Relaxed structures: CdHg4S2Se3

Films of CdHg4S2Se3 with (100) faces were cut to different thicknesses. Each has the bulk's composition, and bare surfaces. Indices refer to the conventional cell of the ordered crystal (I-4m2). The in-plane lattice was held at the bulk's, and all atoms relaxed.

CdHg4S2Se3 (I-4m2), relaxed in PBEsol (VASP):
{"group": "I-4m2", "cell": {"a": 4.271, "c": 30.058}, "sites": [["Cd", "2b", 0, 0, 0.5], ["Hg", "4e", 0, 0, 0.0931], ["Hg", "4e", 0, 0, 0.3024], ["S", "4f", 0, 0.5, 0.0459], ["Se", "2c", 0, 0.5, 0.25], ["Se", "4f", 0, 0.5, 0.6454]]}

The (100) surface of CdHg4S2Se3 (I-4m2), 4.3 Å film, relaxed in r2SCAN (VASP):
20
Lattice="4.3054 0 0 0 30.301 0 0 0 15.1357" pbc="T T F"
Se 0 7.359 6.152
Se 0 19.533 6.169
Se 0 25.472 6.156
S 0 1.325 6.428
S 0 13.398 6.565
Hg 2.153 18.383 7.136
Cd 2.153 0.289 7.178
Hg 2.153 6.251 7.175
Hg 2.153 24.396 7.211
Hg 2.153 12.372 7.39
Hg 0 27.523 7.746
Hg 0 9.246 7.925
Hg 0 3.232 7.999
Cd 0 15.44 7.958
Hg 0 21.402 7.961
S 2.153 28.549 8.57
S 2.153 16.476 8.707
Se 2.153 4.382 8.967
Se 2.153 10.322 8.979
Se 2.153 22.51 8.983

The (100) surface of CdHg4S2Se3 (I-4m2), 4.3 Å film, relaxed in PBEsol (VASP):
20
Lattice="4.2714 0 0 0 30.0585 0 0 0 15.1357" pbc="T T F"
Se 0 7.3 6.161
Se 0 19.366 6.178
Se 0 25.282 6.169
S 0 1.311 6.415
S 0 13.302 6.554
Hg 2.136 18.221 7.142
Cd 2.136 0.285 7.177
Hg 2.136 6.194 7.174
Hg 2.136 24.203 7.211
Hg 2.136 12.286 7.376
Hg 0 27.315 7.759
Hg 0 9.174 7.925
Hg 0 3.192 7.994
Cd 0 15.314 7.959
Hg 0 21.223 7.962
S 2.136 28.331 8.582
S 2.136 16.34 8.72
Se 2.136 4.336 8.958
Se 2.136 10.253 8.967
Se 2.136 22.329 8.975

The (100) surface of CdHg4S2Se3 (I-4m2), 6.4 Å film, relaxed in r2SCAN (VASP):
30
Lattice="4.3054 0 0 0 30.301 0 0 0 17.2714" pbc="T T F"
Se 0 7.548 6.275
Se 0 19.622 6.274
Se 0 25.884 6.263
S 0 1.318 6.383
S 0 13.707 6.427
Cd 2.153 0.18 6.899
Hg 2.153 6.236 6.918
Hg 2.153 12.545 6.942
Hg 2.153 18.328 6.937
Hg 2.153 24.577 6.917
Hg 0 2.551 8.636
Se 2.153 4.232 8.636
Hg 0 8.808 8.636
Se 2.153 10.497 8.636
Cd 0 14.992 8.636
S 2.153 16.443 8.636
Hg 0 20.883 8.636
Se 2.153 22.575 8.636
Hg 0 27.118 8.636
S 2.153 28.65 8.636
Hg 2.153 12.545 10.33
Hg 2.153 18.328 10.335
Cd 2.153 0.18 10.372
Hg 2.153 6.236 10.353
Hg 2.153 24.577 10.355
S 0 13.707 10.844
S 0 1.318 10.889
Se 0 7.548 10.996
Se 0 19.622 10.997
Se 0 25.884 11.008

The (100) surface of CdHg4S2Se3 (I-4m2), 6.4 Å film, relaxed in PBEsol (VASP):
30
Lattice="4.2714 0 0 0 30.0585 0 0 0 17.2714" pbc="T T F"
Se 0 7.496 6.29
Se 0 19.463 6.288
Se 0 25.675 6.28
S 0 1.316 6.396
S 0 13.599 6.435
Cd 2.136 0.187 6.933
Hg 2.136 6.191 6.941
Hg 2.136 24.375 6.941
Hg 2.136 12.449 6.962
Hg 2.136 18.177 6.962
Hg 0 2.536 8.636
Se 2.136 4.193 8.636
Hg 0 8.746 8.636
Se 2.136 10.409 8.636
Cd 0 14.862 8.636
S 2.136 16.297 8.636
Hg 0 20.713 8.636
Se 2.136 22.379 8.636
Hg 0 26.903 8.636
S 2.136 28.409 8.636
Cd 2.136 0.187 10.339
Hg 2.136 6.191 10.33
Hg 2.136 12.449 10.309
Hg 2.136 18.177 10.309
Hg 2.136 24.375 10.331
S 0 13.599 10.837
S 0 1.316 10.876
Se 0 7.496 10.981
Se 0 19.463 10.984
Se 0 25.675 10.992

The (100) surface of CdHg4S2Se3 (I-4m2), 8.5 Å film, relaxed in r2SCAN (VASP):
40
Lattice="4.3054 0 0 0 30.301 0 0 0 19.4071" pbc="T T F"
S 0 1.207 6.149
Se 0 7.542 6.057
Se 0 25.609 6.239
Se 0 19.351 6.387
S 0 13.796 6.516
Cd 2.153 0.229 6.954
Hg 2.153 6.338 6.977
Hg 2.153 12.694 7.146
Hg 2.153 24.446 7.209
Hg 2.153 18.225 7.393
Hg 0 2.961 7.926
Hg 0 9.242 8.004
Hg 0 21.172 8.224
Hg 0 27.311 8.202
Se 2.153 4.345 8.624
S 2.153 28.672 8.636
Cd 0 15.131 8.658
Se 2.153 10.605 8.753
Se 2.153 22.548 8.969
S 2.153 16.437 9.106
S 0 1.286 10.301
Se 0 7.398 10.438
Se 0 25.755 10.654
Cd 2.153 30.282 10.749
S 0 13.522 10.771
Se 0 19.496 10.783
Hg 2.153 6.021 11.184
Hg 2.153 12.16 11.205
Hg 2.153 24.392 11.403
Hg 2.153 18.112 11.482
Hg 0 3.074 12.015
Hg 0 9.296 12.198
Hg 0 27.844 12.261
Hg 0 21.489 12.43
Cd 0 15.379 12.453
S 2.153 28.946 12.891
Se 2.153 4.201 13.02
Se 2.153 10.458 13.168
S 2.153 16.357 13.258
Se 2.153 22.692 13.35

The (100) surface of CdHg4S2Se3 (I-4m2), 8.5 Å film, relaxed in PBEsol (VASP):
40
Lattice="4.2714 0 0 0 30.0585 0 0 0 19.4071" pbc="T T F"
Se 0 7.512 6.082
S 0 1.218 6.183
Se 0 25.424 6.249
Se 0 19.227 6.422
S 0 13.709 6.544
Cd 2.136 0.222 6.964
Hg 2.136 6.299 6.963
Hg 2.136 12.607 7.162
Hg 2.136 24.261 7.192
Hg 2.136 18.088 7.39
Hg 0 2.891 8.024
Hg 0 9.102 8.121
Hg 0 20.951 8.35
Hg 0 27.052 8.273
Se 2.136 4.33 8.626
S 2.136 28.435 8.63
Cd 0 14.992 8.699
Se 2.136 10.531 8.755
Se 2.136 22.392 8.971
S 2.136 16.313 9.103
S 0 1.284 10.304
Se 0 7.363 10.436
Se 0 25.561 10.653
Cd 2.136 30.021 10.708
S 0 13.406 10.777
Se 0 19.359 10.781
Hg 2.136 5.921 11.058
Hg 2.136 12.023 11.134
Hg 2.136 24.132 11.286
Hg 2.136 17.921 11.383
Hg 0 3.059 12.018
Hg 0 9.231 12.215
Hg 0 27.636 12.245
Cd 0 15.252 12.443
Hg 0 21.328 12.444
S 2.136 28.738 12.863
Se 2.136 4.198 12.985
Se 2.136 10.394 13.158
S 2.136 16.248 13.224
Se 2.136 22.541 13.325
